Relaxed structures: NbRu2Al

Films of NbRu2Al with (110) faces were cut to different thicknesses. Each has the bulk's composition, and bare surfaces. The in-plane lattice was held at the bulk's, and all atoms relaxed.

NbRu2Al (Fm-3m), relaxed in LDA (VASP):
{"group": "Fm-3m", "cell": {"a": 6.091}, "sites": [["Al", "4a", 0, 0, 0], ["Nb", "4b", 0, 0, 0.5], ["Ru", "8c", 0.25, 0.25, 0.25]]}

The (110) surface of NbRu2Al (Fm-3m), 4.3 Å film, relaxed in LDA (VASP):
8
Lattice="4.3068 0 0 0 6.0908 0 0 0 15.1494" pbc="T T F"
Al 2.153 3.045 6.429
Nb 2.153 0 6.565
Ru 0 1.575 6.601
Ru 0 4.515 6.601
Ru 2.153 1.47 8.549
Ru 2.153 4.621 8.549
Nb 0 3.045 8.584
Al 0 0 8.721

The (110) surface of NbRu2Al (Fm-3m), 6.4 Å film, relaxed in LDA (VASP):
12
Lattice="4.3068 0 0 0 6.0908 0 0 0 17.2989" pbc="T T F"
Al 2.153 3.045 6.376
Nb 2.153 0 6.526
Ru 0 1.551 6.61
Ru 0 4.54 6.61
Al 0 0 8.649
Ru 2.153 1.501 8.649
Nb 0 3.045 8.649
Ru 2.153 4.59 8.649
Ru 0 1.551 10.689
Ru 0 4.54 10.689
Nb 2.153 0 10.773
Al 2.153 3.045 10.923

The (110) surface of NbRu2Al (Fm-3m), 8.6 Å film, relaxed in LDA (VASP):
16
Lattice="4.3068 0 0 0 6.0908 0 0 0 19.4483" pbc="T T F"
Al 2.153 3.045 6.386
Nb 2.153 0 6.501
Ru 0 1.558 6.621
Ru 0 4.533 6.621
Al 0 0 8.648
Ru 2.153 1.506 8.627
Nb 0 3.045 8.636
Ru 2.153 4.585 8.627
Nb 2.153 0 10.813
Ru 0 1.539 10.821
Al 2.153 3.045 10.8
Ru 0 4.551 10.821
Ru 2.153 1.487 12.827
Ru 2.153 4.603 12.827
Nb 0 3.045 12.948
Al 0 0 13.063
